Relaxed structures: Cd6STe5

In Cd6STe5, one Cd atom in 18 (site 4 of 6) was replaced by Al, Ga or Ag. All runs used one cell of 36 atoms, in which the atoms and the lattice relaxed.

Al substituting for Cd (site 4 of 6) in Cd6STe5 (P3m1), 1 in 18, relaxed in r2SCAN:
{"group": "P31m", "cell": {"a": 7.909, "c": 22.294}, "sites": [["Al", "1a", 0, 0, 0.5025], ["Cd", "1a", 0, 0, 0.1537], ["Cd", "1a", 0, 0, 0.8492], ["Cd", "2b", "1/3", "2/3", 0.1603], ["Cd", "2b", "1/3", "2/3", 0.5038], ["Cd", "2b", "1/3", "2/3", 0.8464], ["Cd", "3c", 0, 0.6649, 0.9851], ["Cd", "3c", 0, 0.6675, 0.6744], ["Cd", "3c", 0, 0.6727, 0.33], ["S", "1a", 0, 0, 0.9622], ["S", "2b", "1/3", "2/3", 0.9599], ["Te", "1a", 0, 0, 0.2834], ["Te", "1a", 0, 0, 0.6218], ["Te", "2b", "1/3", "2/3", 0.29], ["Te", "2b", "1/3", "2/3", 0.6298], ["Te", "3c", 0, 0.6632, 0.1149], ["Te", "3c", 0, 0.6693, 0.8004], ["Te", "3c", 0, 0.6854, 0.4607]]}

Al substituting for Cd (site 4 of 6) in Cd6STe5 (P3m1), 1 in 18, relaxed in PBEsol:
{"group": "P31m", "cell": {"a": 7.826, "c": 22.063}, "sites": [["Al", "1a", 0, 0, 0.4976], ["Cd", "1a", 0, 0, 0.1508], ["Cd", "1a", 0, 0, 0.8461], ["Cd", "2b", "1/3", "2/3", 0.1537], ["Cd", "2b", "1/3", "2/3", 0.4961], ["Cd", "2b", "1/3", "2/3", 0.8396], ["Cd", "3c", 0, 0.3275, 0.6699], ["Cd", "3c", 0, 0.3324, 0.3255], ["Cd", "3c", 0, 0.335, 0.015], ["S", "1a", 0, 0, 0.0375], ["S", "2b", "1/3", "2/3", 0.0398], ["Te", "1a", 0, 0, 0.3773], ["Te", "1a", 0, 0, 0.7168], ["Te", "2b", "1/3", "2/3", 0.3701], ["Te", "2b", "1/3", "2/3", 0.7104], ["Te", "3c", 0, 0.3173, 0.5397], ["Te", "3c", 0, 0.3308, 0.1995], ["Te", "3c", 0, 0.3368, 0.8853]]}

Ga substituting for Cd (site 4 of 6) in Cd6STe5 (P3m1), 1 in 18, relaxed in r2SCAN:
{"group": "P31m", "cell": {"a": 7.889, "c": 22.355}, "sites": [["Cd", "1a", 0, 0, 0.1522], ["Cd", "1a", 0, 0, 0.8423], ["Cd", "2b", "1/3", "2/3", 0.1534], ["Cd", "2b", "1/3", "2/3", 0.4961], ["Cd", "2b", "1/3", "2/3", 0.8407], ["Cd", "3c", 0, 0.6661, 0.0137], ["Cd", "3c", 0, 0.6679, 0.669], ["Cd", "3c", 0, 0.6691, 0.3255], ["Ga", "1a", 0, 0, 0.4993], ["S", "1a", 0, 0, 0.0389], ["S", "2b", "1/3", "2/3", 0.0399], ["Te", "1a", 0, 0, 0.3753], ["Te", "1a", 0, 0, 0.7144], ["Te", "2b", "1/3", "2/3", 0.37], ["Te", "2b", "1/3", "2/3", 0.7129], ["Te", "3c", 0, 0.6658, 0.8856], ["Te", "3c", 0, 0.6678, 0.1992], ["Te", "3c", 0, 0.6729, 0.5408]]}

Ga substituting for Cd (site 4 of 6) in Cd6STe5 (P3m1), 1 in 18, relaxed in PBEsol:
{"group": "P31m", "cell": {"a": 7.807, "c": 22.132}, "sites": [["Cd", "1a", 0, 0, 0.1578], ["Cd", "1a", 0, 0, 0.8478], ["Cd", "2b", "1/3", "2/3", 0.1594], ["Cd", "2b", "1/3", "2/3", 0.504], ["Cd", "2b", "1/3", "2/3", 0.8466], ["Cd", "3c", 0, 0.6661, 0.9862], ["Cd", "3c", 0, 0.6679, 0.331], ["Cd", "3c", 0, 0.6691, 0.6746], ["Ga", "1a", 0, 0, 0.5006], ["S", "1a", 0, 0, 0.9613], ["S", "2b", "1/3", "2/3", 0.9603], ["Te", "1a", 0, 0, 0.2854], ["Te", "1a", 0, 0, 0.6249], ["Te", "2b", "1/3", "2/3", 0.287], ["Te", "2b", "1/3", "2/3", 0.6301], ["Te", "3c", 0, 0.6657, 0.1143], ["Te", "3c", 0, 0.6678, 0.8008], ["Te", "3c", 0, 0.672, 0.459]]}

Ag substituting for Cd (site 4 of 6) in Cd6STe5 (P3m1), 1 in 18, spin-polarized, relaxed in r2SCAN:
{"group": "P31m", "cell": {"a": 7.849, "c": 22.45}, "sites": [["Ag", "1a", 0, 0, 0.504], ["Cd", "1a", 0, 0, 0.1601], ["Cd", "1a", 0, 0, 0.8465], ["Cd", "2b", "1/3", "2/3", 0.1594], ["Cd", "2b", "1/3", "2/3", 0.5019], ["Cd", "2b", "1/3", "2/3", 0.847], ["Cd", "3c", 0, 0.6659, 0.3327], ["Cd", "3c", 0, 0.6669, 0.9871], ["Cd", "3c", 0, 0.6704, 0.6743], ["S", "1a", 0, 0, 0.96], ["S", "2b", "1/3", "2/3", 0.9604], ["Te", "1a", 0, 0, 0.286], ["Te", "1a", 0, 0, 0.6271], ["Te", "2b", "1/3", "2/3", 0.2856], ["Te", "2b", "1/3", "2/3", 0.6285], ["Te", "3c", 0, 0.6662, 0.8008], ["Te", "3c", 0, 0.667, 0.1139], ["Te", "3c", 0, 0.6737, 0.458]]}

Ag substituting for Cd (site 4 of 6) in Cd6STe5 (P3m1), 1 in 18, spin-polarized, relaxed in PBEsol:
{"group": "P31m", "cell": {"a": 7.763, "c": 22.224}, "sites": [["Ag", "1a", 0, 0, 0.4962], ["Cd", "1a", 0, 0, 0.1534], ["Cd", "1a", 0, 0, 0.8394], ["Cd", "2b", "1/3", "2/3", 0.153], ["Cd", "2b", "1/3", "2/3", 0.4987], ["Cd", "2b", "1/3", "2/3", 0.8402], ["Cd", "3c", 0, 0.3295, 0.326], ["Cd", "3c", 0, 0.3331, 0.0129], ["Cd", "3c", 0, 0.3343, 0.6667], ["S", "1a", 0, 0, 0.0398], ["S", "2b", "1/3", "2/3", 0.0395], ["Te", "1a", 0, 0, 0.3737], ["Te", "1a", 0, 0, 0.7137], ["Te", "2b", "1/3", "2/3", 0.3718], ["Te", "2b", "1/3", "2/3", 0.7142], ["Te", "3c", 0, 0.3249, 0.5417], ["Te", "3c", 0, 0.3329, 0.886], ["Te", "3c", 0, 0.3337, 0.1996]]}
